Crystal record: CaCNP (R3m)

CaCNP was derived from CaCNAs (R3m; itself made from CaCN2 by substitution) by replacing As by P.

VASP relaxed the cell in PBEsol, with PBE PAW potentials (C, N, P, Ca_sv), a 520 eV cutoff, Gaussian smearing of 0.02 eV. That geometry also served for the hybrid HSEsol (our DFT code). A copy was also relaxed with the machine-learned potential MACE-MPA-0.

Computing times, on virtual CPUs of a shared Intel Xeon (Granite Rapids) server
Method | k-points | One run
PBEsol (VASP) | 9×9×9 | not given
HSEsol (our DFT code) | 5×5×5 | 94 s on 2 CPUs
MACE-MPA-0 | n/a | under 1 s on 1 CPU
One run is the wall time to compute the 4-atom cell from scratch, at fixed geometry with those k-points, plus any analysis of its bands, orbitals and charges, which differs between methods.

A machine-learned potential finds that this structure, once disturbed, distorts and gains at least 35 meV per atom. The HSEsol k-mesh misses a band edge, which was reached by a step of 0.31 eV along the PBEsol bands. The formation energy's elemental references include diamond-cubic C and orthorhombic P.

The crystal is trigonal, R3m (No. 160, hexagonal axes), with a = 4.048 Å, c = 16.350 Å. Its sites are C 3a (0, 0, 0.5147); N 3a (0, 0, 0.5900); Ca 3a (0, 0, 0.9811); P 3a (0, 0, 0.4141). Ca has 3 N at 2.52 and 3 P at 2.85 Å.

At 0 K, PBEsol in our DFT code finds no imaginary vibration at the zone centre.

Property | Method and value
Band gap (eV) | PBEsol gives 1.39, HSEsol gives 2.18
Formation energy (eV/atom) | PBEsol gives −0.413, MACE-MPA-0 gives −0.459
Volume per atom (Å³) | PBEsol gives 19.34, MACE-MPA-0 gives 19.64
Bulk modulus (GPa) | MACE-MPA-0 gives 42
Harmonic-mean electron mass (m_e) | PBEsol gives 1.088
Harmonic-mean hole mass (m_e) | PBEsol gives 0.44
Highest TO phonon at Γ (cm⁻¹) | MACE-MPA-0 gives 1775

In PBEsol the gap is indirect; the valence edge is mainly P p and N p; the conduction edge is mainly C p and Ca d. mBJ in the program VASP has no result, as it failed a test of convergence.